Computed properties of AgB4Ge (Pmmm)

AgB4Ge was built from CdB4Ge (Pmmm; itself made from AlB2 by substitution) by replacing Cd by Ag.

Method
VASP relaxed the cell in PBE, with PBE PAW potentials (B, Ge_d, Ag), a 520 eV cutoff, Gaussian smearing of 0.1 eV. A copy was also relaxed with the machine-learned potential MACE-MPA-0.

Computing times, on virtual CPUs of a shared server
Method | k-points | One run
PBE (VASP) | 13×10×7 | 94 s on 1 CPU
MACE-MPA-0 | n/a | under 1 s on 1 CPU
One run is the wall time to compute the 6-atom cell from scratch, at fixed geometry with those k-points, plus any analysis of its bands, orbitals and charges, which differs between methods.

A machine-learned potential finds that this structure, once disturbed, distorts and gains at least 58 meV per atom. The density of states is a broadened average over interpolated bands, and can be 20% or more from the value at the Fermi level itself.

Properties
Property | Method and value
Formation energy (eV/atom) | PBE gives 0.554, MACE-MPA-0 gives 0.536
Volume per atom (Å³) | PBE gives 10.60, MACE-MPA-0 gives 10.68
Density of states at E_F (states/eV per atom) | PBE gives 0.28

It has no band gap in PBE, and the states at the Fermi level are mainly B p.

Stability
At 0 K, MACE-MPA-0 finds it unstable against strain. In PBE it is unstable against its elements.

Structure
The crystal is orthorhombic (Pmmm). Its primitive cell in fractional coordinates:
a, b, c = 3.039, 3.903, 5.36 Å; α, β, γ = 90°, 90°, 90°
B 0.5 0.5 0.8382
B 0 0.5 0.6648
B 0 0.5 0.3352
B 0.5 0.5 0.1618
Ge 0.5 0 0.5
Ag 0 0 0